Tetragonal Sr4IrAu from first principles

The starting structure is a calculated one from the Alexandria database (agm005808066).

Our DFT code relaxed the cell in r2SCAN, with our DFT code's soft PAW datasets, plane waves to 500 eV, Gaussian smearing of 0.1 eV. A copy was also relaxed with PBEsol (our DFT code).

Computing times, on virtual CPUs of a shared AMD EPYC server
Method | k-points | One run
r2SCAN (our DFT code) | 7×7×5 | 52 s on 1 CPU
PBEsol (our DFT code) | 7×7×5 | 30 s on 1 CPU
LAK (VASP) | 7×7×5 | not given
r2SCAN-L (VASP) | 7×7×5 | not given
HSE06 (our DFT code) | 6×6×4 | 63 s on 4 CPUs
HISS (our DFT code) | 6×6×4 | 54 s on 4 CPUs
One run is the wall time to compute the 6-atom cell from scratch, at fixed geometry with those k-points, plus any analysis of its bands, orbitals and charges, which differs between methods.

The plasma energy is the unscreened one, from the bands' slopes on the Fermi surface, which was sampled on a fine grid of its own, and not on the k-mesh. It is not the plasmon's energy, which is shifted by transitions between bands. Among metals that have been measured, Drude fits to optical data mostly come within 10% of such values for simple and noble metals. They are up to about 40% lower for transition metals and their compounds, and lower still for strongly correlated ones. The mean over directions is a root mean square. Spin-orbit coupling can matter with Au and Ir: in tests on metals with 5d elements, it lowered the plasma energy by 5% typically and 17% at most. The product ρλ of resistivity and mean free path follows from the Fermi surface alone, which was sampled on a fine grid of its own, and not on the k-mesh. It assumes one mean free path λ for all electrons, and gives neither ρ nor λ by itself. The smaller it is, the less resistivity a thin film's or wire's surfaces add. As a guide to real films it is rough: among metals that have been measured, fits to resistivity against thickness match it for some, and are larger for most, at times tenfold. The mean over directions is a harmonic one. Spin-orbit coupling can matter with Au and Ir: in tests on W and Pt, it raised ρλ by 10 to 25%.

The crystal is tetragonal, P4/mmm (No. 123), with a = 5.219 Å, c = 7.456 Å. Its sites are Sr 4i (0, 1/2, 0.236); Ir 1a (0, 0, 0); Au 1d (1/2, 1/2, 1/2).

Formation energy (eV/atom): r2SCAN gives −0.392, PBEsol gives −0.312
Volume per atom (Å³): r2SCAN gives 33.85, PBEsol gives 32.66
Drude plasma energy (mean over directions), in eV: r2SCAN gives 1.57, PBEsol gives 1.62
Resistivity times mean free path, ρλ (mean over directions), in 10⁻¹⁶ Ω m²: r2SCAN gives 93.6, PBEsol gives 84.1

It has no band gap in r2SCAN. It has none in HSE06 or HISS either. With a finer grid through the Fermi surface, r2SCAN gives a Drude plasma energy (mean over directions) of 1.51 eV and a resistivity times mean free path, ρλ (mean over directions) of 103.4 × 10⁻¹⁶ Ω m².

At 0 K, r2SCAN finds no imaginary vibration in a supercell of 48 atoms.